Relaxed structures: Sr4Ag

Films of Sr4Ag were cut with (001) or (101) faces. Each has the bulk's composition, and bare surfaces. The in-plane lattice was held at the bulk's, and all atoms relaxed.

Sr4Ag (I4/m), relaxed in PBEsol:
{"group": "I4/m", "cell": {"a": 10.209, "c": 4.027}, "sites": [["Ag", "2a", 0, 0, 0], ["Sr", "8h", 0.0676, 0.7438, 0.5]]}

The (001) surface of Sr4Ag (I4/m), 8.1 Å film, relaxed in r2SCAN:
20
Lattice="10.5346 0 0 0 10.5346 0 0 0 19.0392" pbc="T T F"
Sr 2.842 0.758 6.422
Sr 9.777 2.842 6.422
Sr 0.758 7.692 6.422
Sr 7.692 9.777 6.422
Ag 5.267 5.267 6.952
Ag 0 0 8.201
Sr 5.987 2.569 8.598
Sr 2.569 4.548 8.598
Sr 7.966 5.987 8.598
Sr 4.548 7.966 8.598
Sr 2.698 0.719 10.441
Sr 9.815 2.698 10.441
Sr 0.719 7.836 10.441
Sr 7.836 9.815 10.441
Ag 5.267 5.267 10.838
Ag 0 0 12.087
Sr 6.025 2.425 12.617
Sr 2.425 4.51 12.617
Sr 8.11 6.025 12.617
Sr 4.51 8.11 12.617

The (001) surface of Sr4Ag (I4/m), 8.1 Å film, relaxed in PBEsol:
20
Lattice="10.2092 0 0 0 10.2092 0 0 0 19.0392" pbc="T T F"
Sr 2.775 0.795 6.452
Sr 9.414 2.775 6.452
Sr 0.795 7.434 6.452
Sr 7.434 9.414 6.452
Ag 5.105 5.105 6.961
Ag 0 0 8.226
Sr 5.822 2.472 8.624
Sr 2.472 4.387 8.624
Sr 7.737 5.822 8.624
Sr 4.387 7.737 8.624
Sr 2.632 0.717 10.415
Sr 9.492 2.632 10.415
Sr 0.717 7.577 10.415
Sr 7.577 9.492 10.415
Ag 5.105 5.105 10.814
Ag 0 0 12.078
Sr 5.9 2.33 12.587
Sr 2.33 4.309 12.587
Sr 7.879 5.9 12.587
Sr 4.309 7.879 12.587

The (101) surface of Sr4Ag (I4/m), 11.2 Å film, relaxed in r2SCAN:
15
Lattice="7.7197 0.0126 0 -0.5443 7.7005 0 0 0 23.7295" pbc="T T F"
Sr 4.905 6.487 6.571
Sr 1.511 0.151 7.186
Ag 6.515 1.067 8.563
Sr 3.993 2.939 8.918
Sr -0.031 4.153 9.272
Sr 3.976 6.963 10.424
Sr 0.608 0.489 11.074
Ag 5.495 2.082 11.865
Sr 2.663 3.662 12.655
Sr 6.471 4.901 13.306
Sr 2.758 7.699 14.457
Sr 6.998 1.225 14.812
Ag 4.476 3.097 15.167
Sr 1.76 4 16.543
Sr 5.541 5.377 17.158

The (101) surface of Sr4Ag (I4/m), 11.2 Å film, relaxed in PBEsol:
15
Lattice="7.4945 -0.0001 0 -0.5408 7.475 0 0 0 23.7295" pbc="T T F"
Sr 4.81 6.083 6.617
Sr 1.535 0.024 7.235
Ag 6.33 0.954 8.527
Sr 3.814 2.772 9.009
Sr -0.086 3.993 9.382
Sr 3.879 6.664 10.403
Sr 0.627 0.444 11.046
Ag 5.332 2.012 11.865
Sr 2.542 3.58 12.684
Sr 6.244 4.835 13.327
Sr 3.254 0.031 14.348
Sr 6.85 1.252 14.721
Ag 4.333 3.07 15.202
Sr 1.634 3.999 16.495
Sr 5.313 5.416 17.112
